Relaxed structures: Ge5Si7

In Ge5Si7, one Si atom in 28 (site 1 of 4) was replaced by Al or Sn. All runs used one cell of 48 atoms, in which the atoms and the lattice relaxed.

Ge5Si7 (P-4m2), relaxed in r2SCAN (our DFT code):
{"group": "P-4m2", "cell": {"a": 3.912, "c": 16.552}, "sites": [["Ge", "1d", 0, 0, 0.5], ["Ge", "2g", 0, 0.5, 0.2513], ["Ge", "2g", 0, 0.5, 0.9162], ["Si", "1b", 0.5, 0.5, 0], ["Si", "2e", 0, 0, 0.1676], ["Si", "2f", 0.5, 0.5, 0.3355], ["Si", "2g", 0, 0.5, 0.5841]]}

Ge5Si7 (P-4m2), relaxed in PBEsol (our DFT code):
{"group": "P-4m2", "cell": {"a": 3.909, "c": 16.521}, "sites": [["Ge", "1c", 0.5, 0.5, 0.5], ["Ge", "2g", 0, 0.5, 0.0838], ["Ge", "2g", 0, 0.5, 0.7486], ["Si", "1a", 0, 0, 0], ["Si", "2e", 0, 0, 0.3356], ["Si", "2f", 0.5, 0.5, 0.1677], ["Si", "2g", 0, 0.5, 0.4159]]}

Ge5Si7 (P-4m2), relaxed in r2SCAN+rVV10 (our DFT code):
{"group": "P-4m2", "cell": {"a": 3.904, "c": 16.513}, "sites": [["Ge", "1d", 0, 0, 0.5], ["Ge", "2g", 0, 0.5, 0.2513], ["Ge", "2g", 0, 0.5, 0.9162], ["Si", "1b", 0.5, 0.5, 0], ["Si", "2e", 0, 0, 0.1676], ["Si", "2f", 0.5, 0.5, 0.3355], ["Si", "2g", 0, 0.5, 0.5841]]}

Ge5Si7 (P-4m2), relaxed in HSE06 (our DFT code):
{"group": "P-4m2", "cell": {"a": 3.912, "c": 16.593}, "sites": [["Ge", "1d", 0, 0, 0.5], ["Ge", "2g", 0, 0.5, 0.2514], ["Ge", "2g", 0, 0.5, 0.9162], ["Si", "1b", 0.5, 0.5, 0], ["Si", "2e", 0, 0, 0.1677], ["Si", "2f", 0.5, 0.5, 0.3356], ["Si", "2g", 0, 0.5, 0.5841]]}

Ge5Si7 (P-4m2), relaxed in LDA (CP2K):
{"group": "P-4m2", "cell": {"a": 3.869, "c": 16.357}, "sites": [["Ge", "1d", 0, 0, 0.5], ["Ge", "2g", 0, 0.5, 0.2512], ["Ge", "2g", 0, 0.5, 0.9162], ["Si", "1b", 0.5, 0.5, 0], ["Si", "2e", 0, 0, 0.1675], ["Si", "2f", 0.5, 0.5, 0.3354], ["Si", "2g", 0, 0.5, 0.5841]]}

Al substituting for Si (site 1 of 4) in Ge5Si7 (P-4m2), 1 in 28, relaxed in r2SCAN (our DFT code):
48
Lattice="0 7.814 0 -7.8249 0 0 3.9124 3.907 16.649" pbc="T T T"
Si -5.873 1.934 0.011
Si -1.952 1.934 0.011
Si -5.873 5.88 0.011
Si -1.952 5.88 0.011
Ge -5.872 3.907 1.393
Ge -1.953 3.907 1.393
Ge -5.891 7.814 1.429
Ge -1.933 7.814 1.429
Si -3.912 3.907 2.785
Si 0 3.907 2.792
Si -3.912 7.814 2.79
Si 0 7.814 2.828
Ge -3.912 1.955 4.186
Ge 0 1.96 4.196
Ge -3.912 5.859 4.186
Ge 0 5.854 4.196
Si -5.869 1.954 5.587
Si -1.956 1.954 5.587
Si -5.869 5.86 5.587
Si -1.956 5.86 5.587
Si -5.874 3.907 6.916
Si -1.951 3.907 6.916
Si -5.869 7.814 6.925
Si -1.956 7.814 6.925
Ge -3.912 3.907 8.288
Ge 0 3.907 8.323
Ge -3.912 7.814 8.326
Ge 0 7.814 8.328
Si -3.912 5.837 9.696
Si 0 5.858 9.729
Si -3.912 9.791 9.696
Si 0 9.77 9.729
Si -1.974 5.858 11.048
Si 1.974 5.858 11.048
Si -1.974 9.77 11.048
Si 1.974 9.77 11.048
Ge -1.981 7.814 12.421
Ge 1.981 7.814 12.421
Ge -1.952 3.907 12.468
Ge 1.952 3.907 12.468
Si -3.912 7.814 13.832
Si -3.912 3.907 13.857
Si 0 3.907 13.875
Al 0 7.814 13.853
Ge -3.912 5.866 15.247
Ge -3.912 9.762 15.247
Ge 0 5.835 15.303
Ge 0 9.793 15.303

Al substituting for Si (site 1 of 4) in Ge5Si7 (P-4m2), 1 in 28, relaxed in PBEsol (our DFT code):
48
Lattice="0 7.8069 0 -7.8173 0 0 3.9086 3.9035 16.623" pbc="T T T"
Si -5.868 1.931 0.011
Si -1.949 1.931 0.011
Si -5.868 5.875 0.011
Si -1.949 5.875 0.011
Ge -5.866 3.903 1.389
Ge -1.951 3.903 1.389
Ge -5.888 7.807 1.429
Ge -1.929 7.807 1.429
Si -3.909 3.903 2.781
Si 0 3.903 2.788
Si -3.909 7.807 2.785
Si 0 7.807 2.829
Ge -3.909 1.953 4.181
Ge 0 1.959 4.192
Ge 0 5.848 4.192
Ge -3.909 5.854 4.181
Si -5.863 1.952 5.58
Si -1.955 1.952 5.58
Si -5.863 5.855 5.58
Si -1.955 5.855 5.58
Si -5.869 3.903 6.904
Si -1.948 3.903 6.904
Si -5.863 7.807 6.915
Si -1.955 7.807 6.915
Ge -3.909 3.903 8.272
Ge 0 3.903 8.311
Ge -3.909 7.807 8.315
Ge 0 7.807 8.316
Si -3.909 5.83 9.68
Si 0 5.853 9.715
Si -3.909 9.784 9.68
Si 0 9.761 9.715
Si -1.973 5.851 11.028
Si 1.973 5.851 11.028
Si -1.973 9.763 11.028
Si 1.973 9.763 11.028
Ge -1.949 3.903 12.447
Ge 1.949 3.903 12.447
Ge -1.979 7.807 12.399
Ge 1.979 7.807 12.399
Si -3.909 3.903 13.833
Si -3.909 7.807 13.809
Al 0 7.807 13.831
Si 0 3.903 13.854
Ge -3.909 5.861 15.222
Ge -3.909 9.753 15.222
Ge 0 5.829 15.278
Ge 0 9.784 15.278

Al substituting for Si (site 1 of 4) in Ge5Si7 (P-4m2), 1 in 28, relaxed in r2SCAN+rVV10 (our DFT code):
48
Lattice="0 7.7955 0 -7.8075 0 0 3.9037 3.8978 16.6113" pbc="T T T"
Si -5.861 1.93 0.011
Si -1.947 1.93 0.011
Si -5.861 5.866 0.011
Si -1.947 5.866 0.011
Ge -5.859 3.898 1.389
Ge -1.949 3.898 1.389
Ge -5.879 7.796 1.426
Ge -1.928 7.796 1.426
Si -3.904 3.898 2.778
Si 0 3.898 2.786
Si -3.904 7.796 2.783
Si 0 7.796 2.823
Ge -3.904 1.95 4.176
Ge 0 1.956 4.187
Ge -3.904 5.846 4.176
Ge 0 5.84 4.187
Si -5.856 1.949 5.573
Si -1.952 1.949 5.573
Si -5.856 5.846 5.573
Si -1.952 5.846 5.573
Si -5.861 3.898 6.9
Si -1.947 3.898 6.9
Si -5.855 7.796 6.91
Si -1.952 7.796 6.91
Ge -3.904 3.898 8.268
Ge 0 3.898 8.304
Ge -3.904 7.796 8.307
Ge 0 7.796 8.309
Si -3.904 5.823 9.673
Si 0 5.844 9.707
Si 0 9.747 9.707
Si -3.904 9.768 9.673
Si -1.97 5.844 11.023
Si 1.97 5.844 11.023
Si -1.97 9.747 11.023
Si 1.97 9.747 11.023
Ge -1.948 3.898 12.44
Ge 1.948 3.898 12.44
Ge -1.976 7.796 12.394
Ge 1.976 7.796 12.394
Si -3.904 3.898 13.826
Si 0 3.898 13.843
Si -3.904 7.796 13.801
Al 0 7.796 13.821
Ge -3.904 5.852 15.213
Ge -3.904 9.739 15.213
Ge 0 5.82 15.27
Ge 0 9.771 15.27

Al substituting for Si (site 1 of 4) in Ge5Si7 (P-4m2), 1 in 28, relaxed in HSE06 (our DFT code):
48
Lattice="0 7.8058 0 -7.8177 0 0 3.9088 3.9029 16.7218" pbc="T T T"
Si -5.873 1.932 0.017
Si -1.944 1.932 0.017
Si -5.873 5.874 0.017
Si -1.944 5.874 0.017
Ge -5.867 3.903 1.404
Ge -1.95 3.903 1.404
Ge -5.888 7.806 1.442
Ge -1.93 7.806 1.442
Si -3.909 3.903 2.801
Si 0 3.903 2.811
Si -3.909 7.806 2.806
Si 0 7.806 2.85
Ge -3.909 1.952 4.208
Ge 0 1.958 4.22
Ge 0 5.848 4.22
Ge -3.909 5.853 4.208
Si -5.863 1.952 5.614
Si -1.954 1.952 5.614
Si -5.863 5.854 5.614
Si -1.954 5.854 5.614
Si -5.868 3.903 6.944
Si -1.949 3.903 6.944
Si -5.863 7.806 6.954
Si -1.955 7.806 6.954
Ge -3.909 3.903 8.321
Ge 0 3.903 8.357
Ge -3.909 7.806 8.36
Ge 0 7.806 8.363
Si -3.909 5.831 9.732
Si -3.909 9.781 9.732
Si 0 5.851 9.767
Si 0 9.76 9.767
Si -1.973 5.849 11.088
Si 1.973 5.849 11.088
Si -1.973 9.762 11.088
Si 1.973 9.762 11.088
Ge -1.955 3.903 12.516
Ge 1.955 3.903 12.516
Ge -1.985 7.806 12.464
Ge 1.985 7.806 12.464
Si -3.909 3.903 13.916
Si 0 3.903 13.919
Si -3.909 7.806 13.899
Al 0 7.806 13.905
Ge -3.909 5.858 15.312
Ge -3.909 9.754 15.312
Ge 0 5.822 15.385
Ge 0 9.79 15.385

Al substituting for Si (site 1 of 4) in Ge5Si7 (P-4m2), 1 in 28, relaxed in LDA (CP2K):
48
Lattice="0 7.7272 0 -7.7384 0 0 3.8692 3.8636 16.455" pbc="T T T"
Si -5.809 1.913 0.011
Si -1.93 1.913 0.011
Si -5.809 5.815 0.011
Si -1.93 5.815 0.011
Ge -5.807 3.864 1.376
Ge -1.931 3.864 1.376
Ge -5.828 7.727 1.413
Ge -1.911 7.727 1.413
Si -3.869 3.864 2.751
Si 0 3.864 2.759
Si -3.869 7.727 2.756
Si 0 7.727 2.796
Ge -3.869 1.933 4.136
Ge 0 1.938 4.146
Ge -3.869 5.795 4.136
Ge 0 5.789 4.146
Si -5.804 1.932 5.519
Si -1.935 1.932 5.519
Si -5.804 5.795 5.519
Si -1.935 5.795 5.519
Si -5.809 3.864 6.836
Si -1.929 3.864 6.836
Si -5.804 7.727 6.846
Si -1.935 7.727 6.846
Ge -3.869 3.864 8.19
Ge 0 3.864 8.226
Ge -3.869 7.727 8.23
Ge 0 7.727 8.232
Si -3.869 5.771 9.581
Si 0 5.793 9.615
Si -3.869 9.683 9.581
Si 0 9.662 9.615
Si -1.953 5.792 10.921
Si 1.953 5.792 10.921
Si -1.953 9.662 10.921
Si 1.953 9.662 10.921
Ge -1.931 3.864 12.324
Ge 1.931 3.864 12.324
Ge -1.956 7.727 12.279
Ge 1.956 7.727 12.279
Si -3.869 3.864 13.696
Si 0 3.864 13.713
Si -3.869 7.727 13.672
Al 0 7.727 13.691
Ge -3.869 5.801 15.07
Ge 0 5.773 15.124
Ge -3.869 9.654 15.07
Ge 0 9.681 15.124

Sn substituting for Si (site 1 of 4) in Ge5Si7 (P-4m2), 1 in 28, relaxed in r2SCAN (our DFT code):
48
Lattice="0 7.8571 0 -7.8572 0 0 3.9286 3.9285 16.6199" pbc="T T T"
Si -5.916 1.942 0.038
Si -1.941 1.942 0.038
Si -5.916 5.915 0.038
Si -1.941 5.915 0.038
Ge -5.894 3.929 1.4
Ge -1.963 3.929 1.4
Ge -5.924 7.857 1.443
Ge -1.933 7.857 1.443
Si -3.929 3.929 2.79
Si 0 3.929 2.793
Si -3.929 7.857 2.793
Si 0 7.857 2.843
Ge -3.929 1.964 4.18
Ge 0 1.972 4.193
Ge -3.929 5.893 4.18
Ge 0 5.885 4.193
Si -5.893 1.965 5.576
Si -1.964 1.965 5.576
Si -5.893 5.892 5.576
Si -1.964 5.892 5.576
Si -5.9 3.929 6.896
Si -1.958 3.929 6.896
Si -5.892 7.857 6.909
Si -1.965 7.857 6.909
Ge -3.929 3.929 8.253
Ge 0 3.929 8.301
Ge -3.929 7.857 8.304
Ge 0 7.857 8.305
Si -3.929 5.861 9.659
Si 0 5.891 9.699
Si 0 9.823 9.699
Si -3.929 9.853 9.659
Si -1.985 5.869 11.006
Si 1.985 5.869 11.006
Si -1.985 9.845 11.006
Si 1.985 9.845 11.006
Ge -2.078 7.857 12.333
Ge 2.078 7.857 12.333
Ge -1.965 3.929 12.446
Ge 1.965 3.929 12.446
Si -3.929 3.929 13.834
Si 0 3.929 13.848
Si -3.929 7.857 13.82
Sn 0 7.857 13.835
Ge -3.929 5.892 15.224
Ge -3.929 9.822 15.224
Ge 0 5.778 15.337
Ge 0 9.936 15.337

Sn substituting for Si (site 1 of 4) in Ge5Si7 (P-4m2), 1 in 28, relaxed in PBEsol (our DFT code):
48
Lattice="0 7.8507 0 -7.8508 0 0 3.9254 3.9254 16.5873" pbc="T T T"
Si -5.913 1.941 0.038
Si -1.938 1.941 0.038
Si -5.913 5.91 0.038
Si -1.938 5.91 0.038
Ge -5.889 3.925 1.398
Ge -1.962 3.925 1.398
Ge -5.921 7.851 1.442
Ge -1.93 7.851 1.442
Si -3.925 3.925 2.787
Si 0 3.925 2.788
Si -3.925 7.851 2.787
Si 0 7.851 2.842
Ge -3.925 1.962 4.174
Ge 0 1.972 4.188
Ge -3.925 5.889 4.174
Ge 0 5.879 4.188
Si -5.888 1.963 5.568
Si -1.963 1.963 5.568
Si -5.888 5.888 5.568
Si -1.963 5.888 5.568
Si -5.896 3.925 6.881
Si -1.955 3.925 6.881
Si -5.887 7.851 6.896
Si -1.964 7.851 6.896
Ge -3.925 3.925 8.233
Ge 0 3.925 8.286
Ge -3.925 7.851 8.291
Ge 0 7.851 8.288
Si -3.925 5.854 9.639
Si -3.925 9.847 9.639
Si 0 5.887 9.681
Si 0 9.814 9.681
Si -1.983 5.862 10.982
Si 1.983 5.862 10.982
Si -1.983 9.839 10.982
Si 1.983 9.839 10.982
Ge -2.078 7.851 12.304
Ge 2.078 7.851 12.304
Ge -1.963 3.925 12.42
Ge 1.963 3.925 12.42
Si -3.925 3.925 13.806
Si 0 3.925 13.819
Si -3.925 7.851 13.793
Sn 0 7.851 13.806
Ge -3.925 5.888 15.193
Ge -3.925 9.814 15.193
Ge 0 5.772 15.308
Ge 0 9.929 15.308

Sn substituting for Si (site 1 of 4) in Ge5Si7 (P-4m2), 1 in 28, relaxed in r2SCAN+rVV10 (our DFT code):
48
Lattice="0 7.839 0 -7.8391 0 0 3.9195 3.9195 16.579" pbc="T T T"
Si -5.903 1.938 0.037
Si -1.936 1.938 0.037
Si -5.903 5.901 0.037
Si -1.936 5.901 0.037
Ge -5.88 3.92 1.396
Ge -1.959 3.92 1.396
Ge -5.911 7.839 1.44
Ge -1.928 7.839 1.44
Si -3.92 3.92 2.783
Si 0 3.92 2.786
Si -3.92 7.839 2.785
Si 0 7.839 2.836
Ge -3.92 1.96 4.169
Ge 0 1.968 4.183
Ge -3.92 5.879 4.169
Ge 0 5.871 4.183
Si -5.879 1.96 5.562
Si -1.96 1.96 5.562
Si -5.879 5.879 5.562
Si -1.96 5.879 5.562
Si -5.886 3.92 6.878
Si -1.953 3.92 6.878
Si -5.879 7.839 6.892
Si -1.96 7.839 6.892
Ge -3.92 3.92 8.231
Ge 0 3.92 8.281
Ge -3.92 7.839 8.285
Ge 0 7.839 8.284
Si -3.92 5.847 9.635
Si -3.92 9.831 9.635
Si 0 5.878 9.676
Si 0 9.8 9.676
Si -1.98 5.855 10.98
Si 1.98 5.855 10.98
Si -1.98 9.823 10.98
Si 1.98 9.823 10.98
Ge -2.074 7.839 12.302
Ge 2.074 7.839 12.302
Ge -1.96 3.92 12.416
Ge 1.96 3.92 12.416
Si -3.92 3.92 13.801
Si 0 3.92 13.814
Si -3.92 7.839 13.787
Sn 0 7.839 13.801
Ge -3.92 5.879 15.187
Ge -3.92 9.799 15.187
Ge 0 5.765 15.3
Ge 0 9.913 15.3

Sn substituting for Si (site 1 of 4) in Ge5Si7 (P-4m2), 1 in 28, relaxed in HSE06 (our DFT code):
48
Lattice="0 7.8558 0 -7.8559 0 0 3.9279 3.9279 16.6604" pbc="T T T"
Si -5.915 1.942 0.037
Si -1.941 1.942 0.037
Si -5.915 5.914 0.037
Si -1.941 5.914 0.037
Ge -5.893 3.928 1.404
Ge -1.963 3.928 1.404
Ge -5.923 7.856 1.447
Ge -1.933 7.856 1.447
Si -3.928 3.928 2.798
Si 0 3.928 2.801
Si -3.928 7.856 2.801
Si 0 7.856 2.851
Ge -3.928 1.964 4.192
Ge 0 1.972 4.206
Ge -3.928 5.892 4.192
Ge 0 5.884 4.206
Si -5.892 1.964 5.592
Si -1.964 1.964 5.592
Si -5.892 5.892 5.592
Si -1.964 5.892 5.592
Si -5.899 3.928 6.912
Si -1.957 3.928 6.912
Si -5.891 7.856 6.926
Si -1.964 7.856 6.926
Ge -3.928 3.928 8.273
Ge 0 3.928 8.322
Ge -3.928 7.856 8.325
Ge 0 7.856 8.325
Si -3.928 5.86 9.683
Si 0 5.89 9.723
Si 0 9.821 9.723
Si -3.928 9.851 9.683
Si -1.985 5.868 11.031
Si 1.985 5.868 11.031
Si -1.985 9.844 11.031
Si 1.985 9.844 11.031
Ge -2.077 7.856 12.363
Ge 2.077 7.856 12.363
Ge -1.965 3.928 12.474
Ge 1.965 3.928 12.474
Si -3.928 3.928 13.867
Si 0 3.928 13.879
Si -3.928 7.856 13.854
Sn 0 7.856 13.867
Ge -3.928 5.891 15.261
Ge -3.928 9.821 15.261
Ge 0 5.778 15.372
Ge 0 9.933 15.372

Sn substituting for Si (site 1 of 4) in Ge5Si7 (P-4m2), 1 in 28, relaxed in LDA (CP2K):
48
Lattice="0 7.7689 0 -7.769 0 0 3.8845 3.8845 16.4177" pbc="T T T"
Si -5.849 1.922 0.035
Si -1.92 1.922 0.035
Si -5.849 5.847 0.035
Si -1.92 5.847 0.035
Ge -5.827 3.884 1.382
Ge -1.942 3.884 1.382
Ge -5.857 7.769 1.422
Ge -1.912 7.769 1.422
Si -3.884 3.884 2.756
Si 0 3.884 2.757
Si -3.884 7.769 2.757
Si 0 7.769 2.805
Ge -3.884 1.942 4.128
Ge 0 1.95 4.14
Ge -3.884 5.827 4.128
Ge 0 5.819 4.14
Si -5.827 1.942 5.506
Si -1.942 1.942 5.506
Si -5.827 5.827 5.506
Si -1.942 5.827 5.506
Si -5.834 3.884 6.813
Si -1.935 3.884 6.813
Si -5.826 7.769 6.827
Si -1.943 7.769 6.827
Ge -3.884 3.884 8.154
Ge 0 3.884 8.202
Ge -3.884 7.769 8.205
Ge 0 7.769 8.204
Si -3.884 5.796 9.543
Si -3.884 9.742 9.543
Si 0 5.826 9.581
Si 0 9.712 9.581
Si -1.961 5.803 10.876
Si 1.961 5.803 10.876
Si -1.961 9.734 10.876
Si 1.961 9.734 10.876
Ge -2.049 7.769 12.19
Ge 2.049 7.769 12.19
Ge -1.942 3.884 12.296
Ge 1.942 3.884 12.296
Si -3.884 3.884 13.667
Si 0 3.884 13.679
Si -3.884 7.769 13.655
Sn 0 7.769 13.666
Ge -3.884 5.826 15.04
Ge -3.884 9.712 15.04
Ge 0 5.721 15.143
Ge 0 9.817 15.143
